Relaxed structures: GaAlAs2

In GaAlAs2, every Al atom was replaced by In or Sb. Each began in the structure of GaAlAs2, and the atoms and the lattice relaxed within its symmetry.

GaAlAs2 (R3m), relaxed in PBEsol (VASP):
{"group": "R3m", "cell": {"a": 4.011, "c": 19.648}, "sites": [["Al", "3a", 0, 0, 0.4998], ["As", "3a", 0, 0, 0.1251], ["As", "3a", 0, 0, 0.625], ["Ga", "3a", 0, 0, 0.0001]]}

GaAlAs2 (R3m), relaxed in r2SCAN (GPAW):
{"group": "R3m", "cell": {"a": 4.018, "c": 19.678}, "sites": [["Al", "3a", 0, 0, 0.5003], ["As", "3a", 0, 0, 0.3753], ["As", "3a", 0, 0, 0.8746], ["Ga", "3a", 0, 0, 0.9998]]}

GaSbAs2 (R3m), relaxed in PBEsol (VASP):
{"group": "R3m", "cell": {"a": 4.607, "c": 16.948}, "sites": [["As", "3a", 0, 0, 0.3654], ["As", "3a", 0, 0, 0.8576], ["Ga", "3a", 0, 0, 0.0049], ["Sb", "3a", 0, 0, 0.5221]]}

GaSbAs2 (R3m), relaxed in PBE (CP2K):
{"group": "R3m", "cell": {"a": 4.685, "c": 17.871}, "sites": [["As", "3a", 0, 0, 0.1379], ["As", "3a", 0, 0, 0.6334], ["Ga", "3a", 0, 0, 0.9955], ["Sb", "3a", 0, 0, 0.4832]]}

GaSbAs2 (R3m), held on the lattice of GaAlAs2, relaxed in PBEsol (VASP):
{"group": "R3m", "cell": {"a": 4.012, "c": 19.645}, "sites": [["As", "3a", 0, 0, 0.3228], ["As", "3a", 0, 0, 0.8939], ["Ga", "3a", 0, 0, 0.0485], ["Sb", "3a", 0, 0, 0.4848]]}

GaSbAs2 (R3m), held on the lattice of GaAlAs2, relaxed in PBE (CP2K):
{"group": "R3m", "cell": {"a": 4.066, "c": 19.908}, "sites": [["As", "3a", 0, 0, 0.3235], ["As", "3a", 0, 0, 0.8934], ["Ga", "3a", 0, 0, 0.0476], ["Sb", "3a", 0, 0, 0.4854]]}
